Computed properties of Sc3TeSe2 (P-3m1)

This crystal was built from Bi3TeSe2 (P-3m1; itself made from BiSe by substitution) by replacing Bi by Sc.

How was it computed?
VASP relaxed the cell in PBE+D3(BJ), with PBE PAW potentials (Sc_sv, Se, Te), a 450 eV cutoff, Gaussian smearing of 0.1 eV.

Computing times, on virtual CPUs of a shared server
Method | k-points | One run
PBE+D3(BJ) (VASP) | 8×8×1 | 3 min on 1 CPU
One run is the wall time to compute the 12-atom cell from scratch, at fixed geometry with those k-points, plus any analysis of its bands, orbitals and charges, which differs between methods.

Where are the atoms?
data_Sc3TeSe2
_symmetry_space_group_name_H-M 'P-3m1'
_symmetry_Int_Tables_number 164
_cell_length_a 3.855
_cell_length_b 3.855
_cell_length_c 21.776
_cell_angle_alpha 90
_cell_angle_beta 90
_cell_angle_gamma 120
loop_
_atom_site_label
_atom_site_fract_x
_atom_site_fract_y
_atom_site_fract_z
Se1 0 0 0.3746
Se2 0.3333 0.6667 0.0678
Te1 0.6667 0.3333 0.2202
Sc1 0.6667 0.3333 0.4438
Sc2 0.3333 0.6667 0.3072
Sc3 0 0 0.1289

What does the calculation predict?
Property | PBE+D3(BJ)
Formation energy (eV/atom) | −1.352
Volume per atom (Å³) | 23.35

It has no band gap in PBE+D3(BJ).